VW3N5 (Cm)

VW3N5 was derived from Nb4N5 (I4/m) by replacing 25% of the Nb by V in an ordered pattern, then replacing Nb by W.

r2SCAN: meta-GGA DFT (VASP), gave the structure
PBEsol: plane-wave DFT (VASP), relaxed for itself
MACE-MPA-0: machine-learned potential, relaxed for itself

Computing times, on virtual CPUs of a shared Intel Xeon server
Method | k-points | One run
r2SCAN (VASP) | 8×8×8 | not given
r2SCAN (GPAW) | 8×8×8 | 14 min on 8 CPUs
PBEsol (VASP) | 8×8×8 | not given
TM (VASP) | 8×8×8 | not given
MACE-MPA-0 | n/a | under 1 s on 1 CPU
PBEsol+DMFT (w2dynamics) | 10×10×10 | not given
One run is the wall time to compute the 9-atom cell from scratch, at fixed geometry with those k-points, plus any analysis of its bands, orbitals and charges, which differs between methods. DMFT's k-points and times are for primitive cells, which can have fewer atoms, and one run covers its bands and all the iterations of its loop.

The density of states is a broadened average over interpolated bands, and can be 20% or more from the value at the Fermi level itself.

The crystal is monoclinic (Cm). Its primitive cell in POSCAR format:
VW3N5
1.0
-3.5979 3.314 2.0312
3.5979 -3.314 2.0312
3.4952 3.2036 -2.0312
N V W
5 1 3
Direct
0.0024 0.0023 0.0047
0.1982 0.5771 0.7753
0.8105 0.4212 0.2317
0.3892 0.1766 0.5658
0.6071 0.8271 0.4342
0.0713 0.2742 0.3454
0.9201 0.7245 0.6447
0.721 0.1184 0.8395
0.2802 0.8786 0.1588

Property | Method and value
Formation energy (eV/atom) | r2SCAN gives −0.547, PBEsol gives −0.598, MACE-MPA-0 gives −0.458
Volume per atom (Å³) | r2SCAN gives 10.43, PBEsol gives 10.19, MACE-MPA-0 gives 10.78
Bulk modulus (GPa) | MACE-MPA-0 gives 235
Density of states at E_F (states/eV per atom) | r2SCAN gives 0.45, PBEsol gives 0.44

It has no band gap in r2SCAN, and the states at the Fermi level are mainly W d and V d. Dynamical mean-field theory (PBEsol+DMFT in w2dynamics; U = 5.8 eV and J = 0.64 eV on V d; a static U of 6 eV on N p) describes the paramagnet at 600 K. Such results depend on U and J, and some true Mott insulators stay metals. The paramagnet is a Fermi liquid. It has a mass enhancement of 1.3 and no large unscreened d moment.

At 0 K, MACE-MPA-0 finds no imaginary vibration in a supercell of 72 atoms.